Relaxed structures: BiRu3O6

One point defect at a time was put into BiRu3O6: O vacancy (4-fold site); H interstitial. The perfect cell has 30 atoms. Its lattice was held, and the atoms relaxed.

BiRu3O6 (R3), relaxed in r2SCAN:
{"group": "R3", "cell": {"a": 5.535, "c": 13.003}, "sites": [["Bi", "3a", 0, 0, 0.4846], ["O", "9b", 0.0104, 0.3574, 0.9612], ["O", "9b", 0.0698, 0.7199, 0.781], ["Ru", "3a", 0, 0, 0.0218], ["Ru", "3a", 0, 0, 0.2171], ["Ru", "3a", 0, 0, 0.7036]]}

BiRu3O6 (R3), relaxed in PBEsol:
{"group": "R3", "cell": {"a": 5.507, "c": 12.926}, "sites": [["Bi", "3a", 0, 0, 0.5174], ["O", "9b", 0.017, 0.6106, 0.5528], ["O", "9b", 0.0238, 0.3444, 0.371], ["Ru", "3a", 0, 0, 0.297], ["Ru", "3a", 0, 0, 0.7814], ["Ru", "3a", 0, 0, 0.9789]]}

BiRu3O6 (R3), relaxed in r2SCAN+D3(BJ):
{"group": "R3", "cell": {"a": 5.529, "c": 12.914}, "sites": [["Bi", "3a", 0, 0, 0.5162], ["O", "9b", 0.0162, 0.6132, 0.5521], ["O", "9b", 0.0241, 0.3438, 0.372], ["Ru", "3a", 0, 0, 0.2964], ["Ru", "3a", 0, 0, 0.7827], ["Ru", "3a", 0, 0, 0.9785]]}

A neutral O vacancy (4-fold site) in BiRu3O6 (R3), 30-atom cell, relaxed in r2SCAN:
29
Lattice="-5.5353 0 0 -2.7676 -4.7937 0 0 0 13.0035" pbc="T T T"
Ru -5.464 -0.008 0.283
Ru -5.457 -3.21 0.462
O -4.342 -4.595 1.478
O -7.187 -3.547 1.471
O -4.874 -1.532 1.462
Bi -2.67 -1.666 2.051
Ru -5.499 -0.03 2.79
O -0.975 -1.472 3.801
O -3.807 -0.103 3.882
O -3.558 -3.464 4.04
Ru -5.583 -3.424 4.793
Ru -2.823 -1.528 4.881
O -4.62 -1.902 5.819
O -7.225 -3.013 5.913
Bi -0.489 -0.012 6.009
Ru -5.58 -3.15 7.191
O -0.86 -1.48 8.074
O -6.471 -4.652 8.156
O -3.767 -3.206 8.159
Ru -2.761 -1.53 8.917
Ru -2.737 -4.729 9.111
O -2.133 -3.061 10.114
O -4.35 -1.288 10.145
O -1.716 -0.288 10.149
Bi -5.492 -3.144 10.663
Ru -2.722 -1.577 11.475
O -3.616 -3.082 12.496
O -6.487 -1.665 12.468
O -3.54 -0.042 12.483

A neutral O vacancy (4-fold site) in BiRu3O6 (R3), 30-atom cell, relaxed in PBEsol:
29
Lattice="-5.5074 0 0 -2.7537 -4.7696 0 0 0 12.9265" pbc="T T T"
Ru -5.433 -0.017 0.269
Ru -5.423 -3.208 0.452
O -7.133 -3.563 1.45
O -4.869 -1.534 1.447
O -4.311 -4.579 1.461
Bi -2.662 -1.691 2.032
Ru -5.475 -0.045 2.795
O -0.981 -1.506 3.755
O -3.793 -0.119 3.853
O -3.554 -3.459 4.014
Ru -5.554 -3.426 4.743
Ru -2.796 -1.521 4.861
O -4.595 -1.907 5.764
O -7.172 -2.996 5.871
Bi -0.547 -0.029 6.014
Ru -5.54 -3.128 7.15
O -6.442 -4.61 8.114
O -3.749 -3.145 8.136
O -0.849 -1.471 8.056
Ru -2.752 -1.493 8.86
Ru -2.726 -4.674 9.056
O -2.131 -3.017 10.048
O -4.32 -1.233 10.082
O -1.701 -0.28 10.09
Bi -5.455 -3.097 10.562
Ru -2.707 -1.56 11.429
O -3.582 -3.069 12.44
O -6.443 -1.664 12.395
O -3.524 -0.044 12.422

A neutral O vacancy (4-fold site) in BiRu3O6 (R3), 30-atom cell, relaxed in r2SCAN+D3(BJ):
29
Lattice="-5.5286 0 0 -2.7643 -4.7879 0 0 0 12.9144" pbc="T T T"
Ru -5.462 -0.008 0.276
Ru -5.455 -3.206 0.461
O -4.341 -4.587 1.47
O -7.182 -3.541 1.464
O -4.87 -1.532 1.457
Bi -2.674 -1.662 2.032
Ru -5.494 -0.029 2.774
O -0.968 -1.47 3.783
O -3.801 -0.097 3.854
O -3.558 -3.446 4.003
Ru -5.574 -3.408 4.749
Ru -2.814 -1.52 4.854
O -4.61 -1.89 5.784
O -7.218 -3.008 5.873
Bi -0.48 -0.01 5.978
Ru -5.57 -3.151 7.138
O -6.385 -1.488 8.02
O -6.461 -4.651 8.096
O -3.76 -3.205 8.101
Ru -2.757 -1.533 8.851
Ru -2.732 -4.729 9.051
O -2.13 -3.063 10.048
O -4.346 -1.29 10.078
O -1.711 -0.291 10.082
Bi -5.485 -3.146 10.581
Ru -2.719 -1.578 11.399
O -3.615 -3.08 12.41
O -6.482 -1.663 12.385
O -3.539 -0.042 12.396

A neutral H interstitial in BiRu3O6 (R3), 30-atom cell, relaxed in r2SCAN:
31
Lattice="-5.5353 0 0 -2.7676 -4.7937 0 0 0 13.0035" pbc="T T T"
Ru 0 0 0.212
Ru -5.535 -3.196 0.535
O -4.287 -4.502 1.513
O -7.291 -3.623 1.513
O -5.028 -1.462 1.513
Bi -2.768 -1.598 1.568
Ru 0 0 2.942
O -3.589 -3.172 3.823
O -0.994 -1.522 3.823
O -3.721 -0.1 3.823
Ru -5.535 -3.196 4.578
Ru -2.768 -1.598 4.807
O -4.952 -4.703 5.811
O -7.133 -2.947 5.811
O -4.521 -1.937 5.811
Bi 0 0 6.277
Ru -5.535 -3.196 7.144
O -6.489 -4.702 8.101
O -3.754 -3.269 8.101
O -6.362 -1.617 8.101
Ru -2.768 -1.598 8.884
Ru 0 0 9.116
O -2.135 -3.105 10.077
O -4.389 -1.392 10.077
O -1.779 -0.296 10.077
Bi -5.535 -3.196 10.715
Ru -2.768 -1.598 11.387
H 0 0 11.648
O -3.627 -2.918 12.658
O -1.195 -1.682 12.658
O -3.481 -0.194 12.658

A neutral H interstitial in BiRu3O6 (R3), 30-atom cell, relaxed in PBEsol:
31
Lattice="-5.5074 0 0 -2.7537 -4.7696 0 0 0 12.9265" pbc="T T T"
Ru 0 0 0.216
Ru -5.507 -3.18 0.526
O -4.265 -4.468 1.503
O -7.244 -3.611 1.503
O -5.013 -1.46 1.503
Bi -2.754 -1.59 1.605
Ru 0 0 2.931
O -3.575 -3.149 3.792
O -0.992 -1.521 3.792
O -3.694 -0.099 3.792
Ru -5.507 -3.18 4.539
Ru -2.754 -1.59 4.78
O -4.942 -4.674 5.767
O -7.084 -2.922 5.767
O -4.496 -1.943 5.767
Bi 0 0 6.213
Ru -5.507 -3.18 7.117
O -6.462 -4.682 8.059
O -3.729 -3.255 8.059
O -6.331 -1.602 8.059
Ru -2.754 -1.59 8.817
Ru 0 0 9.075
O -2.142 -3.082 10.011
O -4.351 -1.374 10.011
O -1.768 -0.314 10.011
Bi -5.507 -3.18 10.651
Ru -2.754 -1.59 11.338
H 0 0 11.546
O -3.606 -2.908 12.598
O -1.186 -1.669 12.598
O -3.469 -0.193 12.598

A neutral H interstitial in BiRu3O6 (R3), 30-atom cell, relaxed in r2SCAN+D3(BJ):
31
Lattice="-5.5286 0 0 -2.7643 -4.7879 0 0 0 12.9144" pbc="T T T"
Ru 0 0 0.207
Ru -5.529 -3.192 0.534
O -4.285 -4.498 1.508
O -7.282 -3.616 1.508
O -5.019 -1.462 1.508
Bi -2.764 -1.596 1.578
Ru 0 0 2.924
O -3.585 -3.162 3.79
O -0.998 -1.524 3.79
O -3.71 -0.102 3.79
Ru -5.529 -3.192 4.54
Ru -2.764 -1.596 4.781
O -4.945 -4.697 5.773
O -7.124 -2.945 5.773
O -4.517 -1.934 5.773
Bi 0 0 6.223
Ru -5.529 -3.192 7.097
O -6.482 -4.697 8.044
O -3.748 -3.266 8.044
O -6.355 -1.613 8.044
Ru -2.764 -1.596 8.817
Ru 0 0 9.058
O -2.132 -3.101 10.01
O -4.384 -1.391 10.01
O -1.777 -0.296 10.01
Bi -5.529 -3.192 10.638
Ru -2.764 -1.596 11.312
H 0 0 11.553
O -3.624 -2.918 12.571
O -1.19 -1.68 12.571
O -3.479 -0.191 12.571
